Computed properties of Ag3Ge (P63/mmc)

This crystal was built from Cu3Ge (P63/mmc) by replacing Cu by Ag.

r2SCAN: meta-GGA DFT (VASP), gave the structure
PBEsol: plane-wave DFT (VASP), relaxed for itself
PET-OMat-S: machine-learned potential, relaxed for itself

Computing times, on virtual CPUs of a shared Intel Xeon server
Method | k-points | One run
r2SCAN (VASP) | 9×9×9 | not given
r2SCAN (GPAW) | 9×9×9 | 2.9 min on 8 CPUs
PBEsol (VASP) | 9×9×9 | not given
MVS (VASP) | 9×9×9 | not given
r2SCAN+rVV10 (VASP) | 9×9×9 | not given
PET-OMat-S | n/a | under 1 s on 1 CPU
One run is the wall time to compute the 8-atom cell from scratch, at fixed geometry with those k-points, plus any analysis of its bands, orbitals and charges, which differs between methods.

The density of states is a broadened average over interpolated bands, and can be 20% or more from the value at the Fermi level itself.

The crystal is hexagonal (P63/mmc). Its primitive cell in fractional coordinates:
a, b, c = 5.855, 5.855, 4.68 Å; α, β, γ = 90°, 90°, 120°
Ag 0.833 0.666 0.25
Ag 0.167 0.334 0.75
Ag 0.167 0.833 0.75
Ag 0.833 0.167 0.25
Ag 0.334 0.167 0.25
Ag 0.666 0.833 0.75
Ge 0.3333 0.6667 0.25
Ge 0.6667 0.3333 0.75

Property | Method and value
Formation energy (eV/atom) | r2SCAN gives 0.131, PBEsol gives 0.061, PET-OMat-S gives 0.075
Volume per atom (Å³) | r2SCAN gives 17.37, PBEsol gives 16.78, PET-OMat-S gives 17.95
Bulk modulus (GPa) | PET-OMat-S gives 76
Density of states at E_F (states/eV per atom) | r2SCAN gives 0.26, PBEsol gives 0.27

It has no band gap in r2SCAN, and the states at the Fermi level are mainly Ag d, Ge p and Ag p.

At 0 K, PET-OMat-S finds it unstable, with imaginary vibration at the zone centre (down to 39i cm⁻¹). In r2SCAN it is unstable against its elements.